Relaxed structures: PtPd3CuAl3

Biaxial strain was applied to PtPd3CuAl3 in the (100) plane. Positive strain is tensile. The atoms and the rest of the lattice relaxed, so that the only stress is the imposed one.

PtPd3CuAl3 (P4mm), relaxed in r2SCAN (VASP):
{"group": "P4mm", "cell": {"a": 3.026, "c": 12.202}, "sites": [["Al", "1a", 0, 0, 0.1187], ["Al", "1a", 0, 0, 0.3755], ["Al", "1a", 0, 0, 0.6314], ["Cu", "1a", 0, 0, 0.8733], ["Pd", "1b", 0.5, 0.5, 0.2493], ["Pd", "1b", 0.5, 0.5, 0.5022], ["Pd", "1b", 0.5, 0.5, 0.748], ["Pt", "1b", 0.5, 0.5, 0.0017]]}

PtPd3CuAl3 (P4mm), relaxed in PBE (VASP):
{"group": "P4mm", "cell": {"a": 3.055, "c": 12.284}, "sites": [["Al", "1a", 0, 0, 0.1187], ["Al", "1a", 0, 0, 0.3754], ["Al", "1a", 0, 0, 0.6313], ["Cu", "1a", 0, 0, 0.8736], ["Pd", "1b", 0.5, 0.5, 0.2496], ["Pd", "1b", 0.5, 0.5, 0.5017], ["Pd", "1b", 0.5, 0.5, 0.747], ["Pt", "1b", 0.5, 0.5, 0.0026]]}

PtPd3CuAl3 (P4mm), -1.2% biaxial strain in the (100) plane, relaxed in r2SCAN (VASP):
{"group": "Pmm2", "cell": {"a": 2.99, "b": 3.094, "c": 12.059}, "sites": [["Al", "1a", 0, 0, 0.3686], ["Al", "1a", 0, 0, 0.6245], ["Al", "1a", 0, 0, 0.8815], ["Cu", "1a", 0, 0, 0.1266], ["Pd", "1d", 0.5, 0.5, 0.2517], ["Pd", "1d", 0.5, 0.5, 0.498], ["Pd", "1d", 0.5, 0.5, 0.7506], ["Pt", "1d", 0.5, 0.5, 0.9986]]}

PtPd3CuAl3 (P4mm), -1.2% biaxial strain in the (100) plane, relaxed in PBE (VASP):
{"group": "Pmm2", "cell": {"a": 3.019, "b": 3.126, "c": 12.135}, "sites": [["Al", "1a", 0, 0, 0.3685], ["Al", "1a", 0, 0, 0.6245], ["Al", "1a", 0, 0, 0.8816], ["Cu", "1a", 0, 0, 0.1264], ["Pd", "1d", 0.5, 0.5, 0.2526], ["Pd", "1d", 0.5, 0.5, 0.4984], ["Pd", "1d", 0.5, 0.5, 0.7502], ["Pt", "1d", 0.5, 0.5, 0.9977]]}

PtPd3CuAl3 (P4mm), -2.4% biaxial strain in the (100) plane, relaxed in r2SCAN (VASP):
{"group": "Pmm2", "cell": {"a": 2.953, "b": 3.168, "c": 11.913}, "sites": [["Al", "1a", 0, 0, 0.3682], ["Al", "1a", 0, 0, 0.6245], ["Al", "1a", 0, 0, 0.8823], ["Cu", "1a", 0, 0, 0.1264], ["Pd", "1d", 0.5, 0.5, 0.2512], ["Pd", "1d", 0.5, 0.5, 0.4982], ["Pd", "1d", 0.5, 0.5, 0.7504], ["Pt", "1d", 0.5, 0.5, 0.9988]]}

PtPd3CuAl3 (P4mm), -2.4% biaxial strain in the (100) plane, relaxed in PBE (VASP):
{"group": "Pmm2", "cell": {"a": 2.982, "b": 3.203, "c": 11.988}, "sites": [["Al", "1a", 0, 0, 0.3681], ["Al", "1a", 0, 0, 0.6245], ["Al", "1a", 0, 0, 0.8823], ["Cu", "1a", 0, 0, 0.1263], ["Pd", "1d", 0.5, 0.5, 0.2521], ["Pd", "1d", 0.5, 0.5, 0.4987], ["Pd", "1d", 0.5, 0.5, 0.7499], ["Pt", "1d", 0.5, 0.5, 0.998]]}

PtPd3CuAl3 (P4mm), -3.6% biaxial strain in the (100) plane, relaxed in r2SCAN (VASP):
{"group": "Pmm2", "cell": {"a": 2.917, "b": 3.239, "c": 11.766}, "sites": [["Al", "1a", 0, 0, 0.3675], ["Al", "1a", 0, 0, 0.6245], ["Al", "1a", 0, 0, 0.8831], ["Cu", "1a", 0, 0, 0.1264], ["Pd", "1d", 0.5, 0.5, 0.251], ["Pd", "1d", 0.5, 0.5, 0.4984], ["Pd", "1d", 0.5, 0.5, 0.75], ["Pt", "1d", 0.5, 0.5, 0.9989]]}

PtPd3CuAl3 (P4mm), -3.6% biaxial strain in the (100) plane, relaxed in PBE (VASP):
{"group": "Pmm2", "cell": {"a": 2.946, "b": 3.274, "c": 11.84}, "sites": [["Al", "1a", 0, 0, 0.3675], ["Al", "1a", 0, 0, 0.6245], ["Al", "1a", 0, 0, 0.8831], ["Cu", "1a", 0, 0, 0.1264], ["Pd", "1d", 0.5, 0.5, 0.2519], ["Pd", "1d", 0.5, 0.5, 0.4989], ["Pd", "1d", 0.5, 0.5, 0.7496], ["Pt", "1d", 0.5, 0.5, 0.9982]]}

PtPd3CuAl3 (P4mm), -3.6% biaxial strain in the (100) plane, other dimensions held, relaxed in r2SCAN (VASP):
{"group": "Pmm2", "cell": {"a": 2.917, "b": 3.026, "c": 11.766}, "sites": [["Al", "1a", 0, 0, 0.3692], ["Al", "1a", 0, 0, 0.6242], ["Al", "1a", 0, 0, 0.8799], ["Cu", "1a", 0, 0, 0.1276], ["Pd", "1d", 0.5, 0.5, 0.2514], ["Pd", "1d", 0.5, 0.5, 0.4977], ["Pd", "1d", 0.5, 0.5, 0.7504], ["Pt", "1d", 0.5, 0.5, 0.9997]]}

PtPd3CuAl3 (P4mm), -3.6% biaxial strain in the (100) plane, other dimensions held, relaxed in PBE (VASP):
{"group": "Pmm2", "cell": {"a": 2.946, "b": 3.056, "c": 11.84}, "sites": [["Al", "1a", 0, 0, 0.3691], ["Al", "1a", 0, 0, 0.6242], ["Al", "1a", 0, 0, 0.8799], ["Cu", "1a", 0, 0, 0.1274], ["Pd", "1d", 0.5, 0.5, 0.252], ["Pd", "1d", 0.5, 0.5, 0.4981], ["Pd", "1d", 0.5, 0.5, 0.7502], ["Pt", "1d", 0.5, 0.5, 0.9991]]}
